Relaxed structures: Sr3Fe2GaO9

In Sr3Fe2GaO9, one Fe atom in 6 was replaced by V, Ni or Zn. All runs used one cell of 45 atoms, in which the atoms and the lattice relaxed.

Sr3Fe2GaO9 (P-3m1), spin-polarized, relaxed in r2SCAN:
{"group": "P-3m1", "cell": {"a": 5.412, "c": 6.637}, "sites": [["Fe", "2d", "1/3", "2/3", 0.1696], ["Ga", "1b", 0, 0, 0.5], ["O", "3e", 0, 0.5, 0], ["O", "6i", 0.17, 0.3399, 0.3278], ["Sr", "1a", 0, 0, 0], ["Sr", "2d", "1/3", "2/3", 0.6688]]}

Sr3Fe2GaO9 (P-3m1), spin-polarized, relaxed in PBEsol:
{"group": "P-3m1", "cell": {"a": 5.375, "c": 6.597}, "sites": [["Fe", "2d", "1/3", "2/3", 0.8322], ["Ga", "1b", 0, 0, 0.5], ["O", "3e", 0, 0.5, 0], ["O", "6i", 0.1706, 0.3412, 0.6732], ["Sr", "1a", 0, 0, 0], ["Sr", "2d", "1/3", "2/3", 0.3315]]}

Sr3Fe2GaO9 (P-3m1), spin-polarized, relaxed in r2SCAN+rVV10:
{"group": "P-3m1", "cell": {"a": 5.395, "c": 6.615}, "sites": [["Fe", "2d", "1/3", "2/3", 0.1695], ["Ga", "1b", 0, 0, 0.5], ["O", "3e", 0, 0.5, 0], ["O", "6i", 0.1699, 0.3399, 0.3278], ["Sr", "1a", 0, 0, 0], ["Sr", "2d", "1/3", "2/3", 0.6685]]}

V substituting for Fe in Sr3Fe2GaO9 (P-3m1), 1 in 6, spin-polarized, relaxed in r2SCAN:
{"group": "R3", "cell": {"a": 9.389, "c": 19.933}, "sites": [["Fe", "3a", 0, 0, 0.3906], ["Fe", "3a", 0, 0, 0.723], ["Fe", "9b", 0.0004, 0.3336, 0.9436], ["Ga", "9b", 0.0012, 0.6674, 0.5003], ["O", "9b", 0.0001, 0.1678, 0.3334], ["O", "9b", 0.0006, 0.84, 0.1082], ["O", "9b", 0.0006, 0.1676, 0.9993], ["O", "9b", 0.002, 0.4954, 0.8909], ["O", "9b", 0.002, 0.8355, 0.7757], ["O", "9b", 0.1633, 0.3336, 0.5574], ["O", "9b", 0.1655, 0.4983, 0.3326], ["O", "9b", 0.1659, 0.3352, 0.8901], ["O", "9b", 0.1671, 0.1646, 0.4435], ["Sr", "3a", 0, 0, 0.2265], ["Sr", "3a", 0, 0, 0.556], ["Sr", "3a", 0, 0, 0.8892], ["Sr", "9b", 0.0014, 0.6678, 0.3326], ["Sr", "9b", 0.0059, 0.3337, 0.4442], ["V", "3a", 0, 0, 0.0595]]}

V substituting for Fe in Sr3Fe2GaO9 (P-3m1), 1 in 6, spin-polarized, relaxed in PBEsol:
{"group": "R3", "cell": {"a": 9.32, "c": 19.802}, "sites": [["Fe", "3a", 0, 0, 0.0555], ["Fe", "3a", 0, 0, 0.7227], ["Fe", "9b", 0.0006, 0.3335, 0.6108], ["Ga", "9b", 0.0004, 0.6669, 0.1667], ["O", "9b", 0.0002, 0.8382, 0.4421], ["O", "9b", 0.0004, 0.1676, 0.9995], ["O", "9b", 0.0008, 0.837, 0.1087], ["O", "9b", 0.0014, 0.4958, 0.2245], ["O", "9b", 0.1632, 0.3334, 0.2243], ["O", "9b", 0.1634, 0.3341, 0.8908], ["O", "9b", 0.1638, 0.1633, 0.7761], ["O", "9b", 0.1666, 0.5, 0.9999], ["O", "9b", 0.167, 0.4994, 0.3337], ["Sr", "3a", 0, 0, 0.2216], ["Sr", "3a", 0, 0, 0.5587], ["Sr", "3a", 0, 0, 0.889], ["Sr", "9b", 0.0022, 0.6687, 0.6661], ["Sr", "9b", 0.0046, 0.3334, 0.7777], ["V", "3a", 0, 0, 0.3901]]}

V substituting for Fe in Sr3Fe2GaO9 (P-3m1), 1 in 6, spin-polarized, relaxed in r2SCAN+rVV10:
{"group": "R3", "cell": {"a": 9.36, "c": 19.87}, "sites": [["Fe", "3a", 0, 0, 0.0562], ["Fe", "3a", 0, 0, 0.7238], ["Fe", "9b", 0.0001, 0.3329, 0.6103], ["Ga", "9b", 0.001, 0.6673, 0.8336], ["O", "9b", 0.0003, 0.1673, 0.3328], ["O", "9b", 0.001, 0.8398, 0.4418], ["O", "9b", 0.0014, 0.4952, 0.2242], ["O", "9b", 0.0027, 0.836, 0.1091], ["O", "9b", 0.1637, 0.3341, 0.8907], ["O", "9b", 0.1656, 0.4987, 0.3333], ["O", "9b", 0.1657, 0.4984, 0.666], ["O", "9b", 0.1658, 0.3353, 0.2235], ["O", "9b", 0.1668, 0.165, 0.7768], ["Sr", "3a", 0, 0, 0.2223], ["Sr", "3a", 0, 0, 0.5594], ["Sr", "3a", 0, 0, 0.8892], ["Sr", "9b", 0.0015, 0.6679, 0.666], ["Sr", "9b", 0.0056, 0.3337, 0.7776], ["V", "3a", 0, 0, 0.3924]]}

Ni substituting for Fe in Sr3Fe2GaO9 (P-3m1), 1 in 6, spin-polarized, relaxed in r2SCAN:
{"group": "R3", "cell": {"a": 9.351, "c": 19.877}, "sites": [["Fe", "3a", 0, 0, 0.0567], ["Fe", "3a", 0, 0, 0.7229], ["Fe", "9b", 0, 0.3313, 0.2773], ["Ga", "9b", 0.0003, 0.6655, 0.1666], ["Ni", "3a", 0, 0, 0.3892], ["O", "9b", 0.0004, 0.8379, 0.7756], ["O", "9b", 0.0004, 0.8351, 0.4427], ["O", "9b", 0.0011, 0.4972, 0.5572], ["O", "9b", 0.0013, 0.1665, 0.6666], ["O", "9b", 0.1628, 0.3335, 0.2241], ["O", "9b", 0.1628, 0.162, 0.1095], ["O", "9b", 0.1629, 0.4957, 0.9988], ["O", "9b", 0.163, 0.3345, 0.5582], ["O", "9b", 0.1659, 0.0007, 0.0005], ["Sr", "3a", 0, 0, 0.2235], ["Sr", "3a", 0, 0, 0.5545], ["Sr", "3a", 0, 0, 0.8901], ["Sr", "9b", 0.0001, 0.6677, 0.3339], ["Sr", "9b", 0.0033, 0.3364, 0.1101]]}

Ni substituting for Fe in Sr3Fe2GaO9 (P-3m1), 1 in 6, spin-polarized, relaxed in PBEsol:
{"group": "R3", "cell": {"a": 9.306, "c": 19.79}, "sites": [["Fe", "3a", 0, 0, 0.3893], ["Fe", "3a", 0, 0, 0.723], ["Fe", "9b", 0.0002, 0.331, 0.9443], ["Ga", "9b", 0.0014, 0.668, 0.1667], ["Ni", "3a", 0, 0, 0.0551], ["O", "9b", 0.0002, 0.8342, 0.1094], ["O", "9b", 0.001, 0.8389, 0.4417], ["O", "9b", 0.0013, 0.497, 0.2242], ["O", "9b", 0.0023, 0.167, 0.3329], ["O", "9b", 0.1621, 0.3334, 0.891], ["O", "9b", 0.1623, 0.4953, 0.6654], ["O", "9b", 0.1627, 0.1608, 0.7762], ["O", "9b", 0.1633, 0.3353, 0.225], ["O", "9b", 0.1658, 0.0009, 0.6673], ["Sr", "3a", 0, 0, 0.2208], ["Sr", "3a", 0, 0, 0.5571], ["Sr", "3a", 0, 0, 0.8897], ["Sr", "9b", 0.0002, 0.6667, 0.6673], ["Sr", "9b", 0.0038, 0.3367, 0.7769]]}

Ni substituting for Fe in Sr3Fe2GaO9 (P-3m1), 1 in 6, spin-polarized, relaxed in r2SCAN+rVV10:
{"group": "R3", "cell": {"a": 9.322, "c": 19.812}, "sites": [["Fe", "3a", 0, 0, 0.3894], ["Fe", "3a", 0, 0, 0.7233], ["Fe", "9b", 0.0001, 0.3314, 0.944], ["Ga", "9b", 0.0004, 0.6656, 0.8333], ["Ni", "3a", 0, 0, 0.0558], ["O", "9b", 0.0004, 0.8378, 0.4424], ["O", "9b", 0.0007, 0.8354, 0.1094], ["O", "9b", 0.001, 0.4972, 0.2239], ["O", "9b", 0.0014, 0.1666, 0.3332], ["O", "9b", 0.1628, 0.3336, 0.8907], ["O", "9b", 0.163, 0.496, 0.6656], ["O", "9b", 0.1631, 0.1619, 0.7762], ["O", "9b", 0.1631, 0.3345, 0.2249], ["O", "9b", 0.1659, 0.0007, 0.6671], ["Sr", "3a", 0, 0, 0.2211], ["Sr", "3a", 0, 0, 0.5567], ["Sr", "3a", 0, 0, 0.8901], ["Sr", "9b", 0, 0.6678, 0.0005], ["Sr", "9b", 0.0032, 0.3362, 0.7768]]}

Zn substituting for Fe in Sr3Fe2GaO9 (P-3m1), 1 in 6, spin-polarized, relaxed in r2SCAN:
{"group": "R3", "cell": {"a": 9.388, "c": 19.955}, "sites": [["Fe", "3a", 0, 0, 0.0576], ["Fe", "3a", 0, 0, 0.7237], ["Fe", "9b", 0.0004, 0.3352, 0.944], ["Ga", "9b", 0, 0.6687, 0.8349], ["O", "9b", 0.0009, 0.8234, 0.4454], ["O", "9b", 0.0016, 0.1652, 0.0013], ["O", "9b", 0.002, 0.8423, 0.7728], ["O", "9b", 0.0026, 0.4975, 0.5566], ["O", "9b", 0.0049, 0.1691, 0.6642], ["O", "9b", 0.1549, 0.4877, 0.9961], ["O", "9b", 0.1585, 0.3348, 0.224], ["O", "9b", 0.1631, 0.1567, 0.1097], ["O", "9b", 0.1676, 0.3404, 0.5588], ["Sr", "3a", 0, 0, 0.2233], ["Sr", "3a", 0, 0, 0.5541], ["Sr", "3a", 0, 0, 0.8927], ["Sr", "9b", 0.0002, 0.6684, 0.001], ["Sr", "9b", 0.0062, 0.338, 0.1103], ["Zn", "3a", 0, 0, 0.3911]]}

Zn substituting for Fe in Sr3Fe2GaO9 (P-3m1), 1 in 6, spin-polarized, relaxed in PBEsol:
{"group": "R3", "cell": {"a": 9.352, "c": 19.873}, "sites": [["Fe", "3a", 0, 0, 0.3904], ["Fe", "3a", 0, 0, 0.7241], ["Fe", "9b", 0.0022, 0.3339, 0.9441], ["Ga", "9b", 0.001, 0.6695, 0.5015], ["O", "9b", 0.0006, 0.1794, 0.9965], ["O", "9b", 0.0012, 0.8236, 0.1119], ["O", "9b", 0.0014, 0.4966, 0.2236], ["O", "9b", 0.0023, 0.8422, 0.439], ["O", "9b", 0.0029, 0.1655, 0.6683], ["O", "9b", 0.0078, 0.1699, 0.3304], ["O", "9b", 0.1594, 0.3364, 0.8906], ["O", "9b", 0.1635, 0.1557, 0.7764], ["O", "9b", 0.1688, 0.3429, 0.2256], ["Sr", "3a", 0, 0, 0.2204], ["Sr", "3a", 0, 0, 0.5599], ["Sr", "3a", 0, 0, 0.8897], ["Sr", "9b", 0.0003, 0.669, 0.6677], ["Sr", "9b", 0.0065, 0.338, 0.7771], ["Zn", "3a", 0, 0, 0.0575]]}

Zn substituting for Fe in Sr3Fe2GaO9 (P-3m1), 1 in 6, spin-polarized, relaxed in r2SCAN+rVV10:
{"group": "R3", "cell": {"a": 9.359, "c": 19.891}, "sites": [["Fe", "3a", 0, 0, 0.0576], ["Fe", "3a", 0, 0, 0.7237], ["Fe", "9b", 0.0005, 0.335, 0.944], ["Ga", "9b", 0.0001, 0.6687, 0.8348], ["O", "9b", 0.0005, 0.8234, 0.4453], ["O", "9b", 0.0012, 0.1651, 0.0012], ["O", "9b", 0.0024, 0.8422, 0.7732], ["O", "9b", 0.0024, 0.4973, 0.5566], ["O", "9b", 0.0043, 0.1686, 0.6646], ["O", "9b", 0.1553, 0.488, 0.9962], ["O", "9b", 0.1589, 0.3346, 0.224], ["O", "9b", 0.1628, 0.1568, 0.1096], ["O", "9b", 0.1674, 0.3398, 0.5588], ["Sr", "3a", 0, 0, 0.2234], ["Sr", "3a", 0, 0, 0.5539], ["Sr", "3a", 0, 0, 0.8921], ["Sr", "9b", 0.0002, 0.6679, 0.001], ["Sr", "9b", 0.006, 0.3383, 0.1103], ["Zn", "3a", 0, 0, 0.3908]]}
